Relaxed structures: PdPt3S3Te

The amount of Fe in PdPt3S3Te was varied, by putting it in place of one Pt atom (next to 2 S and 2 Te) in cells of 32 and 16 atoms. In each cell the atoms and the lattice relaxed.

Fe substituting for Pt (next to 2 S and 2 Te) in PdPt3S3Te (Pm), 8.33% Fe, spin-polarized, relaxed in PBEsol:
32
Lattice="6.2575 0 7.0885 -6.2763 7.0899 0.016 -6.2763 -7.0899 0.016" pbc="T T T"
S -4.552 -0.015 0.013
S -4.552 3.56 0.013
Pt -9.302 -1.761 0.14
Pt -3.026 -1.784 0.124
Pd -6.182 -3.78 1.696
Pd -6.23 0.216 1.718
Pd 0.095 0.235 1.68
Pd -6.23 3.329 1.718
Pt -3.401 -1.82 3.289
Pt -3.401 5.365 3.289
Te -1.632 -0.027 3.514
Te -1.632 3.572 3.514
Te -1.716 -3.672 3.557
S -4.802 -3.628 3.585
S -4.852 -0.015 3.569
Te -7.992 0.127 3.573
S 1.474 0.083 3.569
S -4.852 3.56 3.569
Pt -3.379 1.772 3.784
Fe -3.536 -5.317 4.354
Pt 0.042 -3.361 5.388
Pt -6.234 -0.184 5.404
Pt 0.067 -0.159 5.401
Pt 0.067 3.704 5.401
Pt -3.039 1.772 6.869
Pt 3.228 1.772 6.925
S 1.715 -3.555 7.053
S -1.515 -3.527 7.091
S -4.561 0.01 7.069
S -1.519 0.005 7.078
S 4.762 -0.018 7.076
S -1.519 3.54 7.078

Fe substituting for Pt (next to 2 S and 2 Te) in PdPt3S3Te (Pm), 16.7% Fe, spin-polarized, relaxed in PBEsol (doubtful):
16
Lattice="0 -7.094 0 6.2735 -3.547 -0.1818 -0.2084 3.547 7.1226" pbc="T T T"
Pd 0.045 -3.64 1.678
Pd 0.045 0.093 1.678
Te 4.477 -7.004 3.291
Te 4.477 -3.637 3.291
Pt 2.772 -1.773 3.472
S 1.36 -3.595 3.605
S 1.36 0.048 3.605
Fe 2.646 -5.32 4.268
Pt -0.096 -3.558 5.38
Pt -0.096 0.011 5.38
Pt 3.047 -5.32 6.868
S 4.582 -3.544 6.855
Pt 3.069 -1.773 6.89
S 4.582 -0.002 6.855
S 1.539 -3.521 7.071
S 1.539 -0.026 7.071
